Relaxed structures: Ni15SiAl16

A second Si atom was put on Ni sites at different distances from the first, in Si-doped NiAl. All runs used one cell of 32 atoms, in which the atoms and the lattice relaxed.

Ni15SiAl16 (Fm-3m), relaxed in r2SCAN:
{"group": "Fm-3m", "cell": {"a": 11.498}, "sites": [["Al", "32f", 0.1241, 0.1241, 0.3759], ["Al", "32f", 0.1291, 0.1291, 0.1291], ["Ni", "4b", 0, 0, 0.5], ["Ni", "8c", 0.25, 0.25, 0.25], ["Ni", "24d", 0, 0.25, 0.25], ["Ni", "24e", 0, 0, 0.2468], ["Si", "4a", 0, 0, 0]]}

Ni15SiAl16 (Fm-3m), relaxed in PBEsol:
{"group": "Fm-3m", "cell": {"a": 11.497}, "sites": [["Al", "32f", 0.124, 0.124, 0.376], ["Al", "32f", 0.1293, 0.1293, 0.1293], ["Ni", "4b", 0, 0, 0.5], ["Ni", "8c", 0.25, 0.25, 0.25], ["Ni", "24d", 0, 0.25, 0.25], ["Ni", "24e", 0, 0, 0.2468], ["Si", "4a", 0, 0, 0]]}

Ni7SiAl8 (I4/mmm), close pair, relaxed in r2SCAN:
{"group": "I4/mmm", "cell": {"a": 8.189, "c": 11.503}, "sites": [["Al", "8i", 0, 0.2427, 0], ["Al", "8j", 0, 0.2594, 0.5], ["Al", "16n", 0, 0.2619, 0.2435], ["Ni", "4e", 0, 0, 0.141], ["Ni", "8g", 0, 0.5, 0.1214], ["Ni", "16m", 0.2454, 0.2454, 0.3751], ["Si", "4e", 0, 0, 0.3635]]}

Ni7SiAl8 (I4/mmm), close pair, relaxed in PBEsol:
{"group": "I4/mmm", "cell": {"a": 8.195, "c": 11.497}, "sites": [["Al", "8i", 0, 0.2421, 0], ["Al", "8j", 0, 0.2599, 0.5], ["Al", "16n", 0, 0.2623, 0.2436], ["Ni", "4e", 0, 0, 0.1418], ["Ni", "8g", 0, 0.5, 0.1212], ["Ni", "16m", 0.2457, 0.2457, 0.3752], ["Si", "4e", 0, 0, 0.3638]]}

Ni7SiAl8 (Cmmm), middle pair, relaxed in r2SCAN:
{"group": "Cmmm", "cell": {"a": 8.097, "b": 11.745, "c": 4.053}, "sites": [["Al", "4j", 0, 0.1374, 0.5], ["Al", "4j", 0, 0.3792, 0.5], ["Al", "8p", 0.2427, 0.3718, 0], ["Ni", "2b", 0, 0.5, 0], ["Ni", "4f", 0.25, 0.25, 0.5], ["Ni", "4h", 0.2369, 0, 0.5], ["Ni", "4i", 0, 0.2523, 0], ["Si", "2a", 0, 0, 0]]}

Ni7SiAl8 (Cmmm), middle pair, relaxed in PBEsol:
{"group": "Cmmm", "cell": {"a": 8.112, "b": 11.693, "c": 4.067}, "sites": [["Al", "4j", 0, 0.137, 0.5], ["Al", "4j", 0, 0.3789, 0.5], ["Al", "8p", 0.242, 0.3718, 0], ["Ni", "2b", 0, 0.5, 0], ["Ni", "4f", 0.25, 0.25, 0.5], ["Ni", "4h", 0.2386, 0, 0.5], ["Ni", "4i", 0, 0.2514, 0], ["Si", "2a", 0, 0, 0]]}

Ni7SiAl8 (Fd-3m), far pair, relaxed in r2SCAN:
{"group": "Fd-3m", "origin": 2, "cell": {"a": 11.551}, "sites": [["Al", "16c", 0, 0, 0], ["Al", "16d", 0, 0, 0.5], ["Al", "32e", 0.0046, 0.0046, 0.2454], ["Ni", "8a", 0.125, 0.125, 0.125], ["Ni", "48f", 0.1222, 0.375, 0.875], ["Si", "8b", 0.125, 0.125, 0.625]]}

Ni7SiAl8 (Fd-3m), far pair, relaxed in PBEsol:
{"group": "Fd-3m", "origin": 2, "cell": {"a": 11.555}, "sites": [["Al", "16c", 0, 0, 0], ["Al", "16d", 0, 0, 0.5], ["Al", "32e", 0.0048, 0.0048, 0.2452], ["Ni", "8a", 0.125, 0.125, 0.125], ["Ni", "48f", 0.1224, 0.375, 0.875], ["Si", "8b", 0.125, 0.125, 0.625]]}
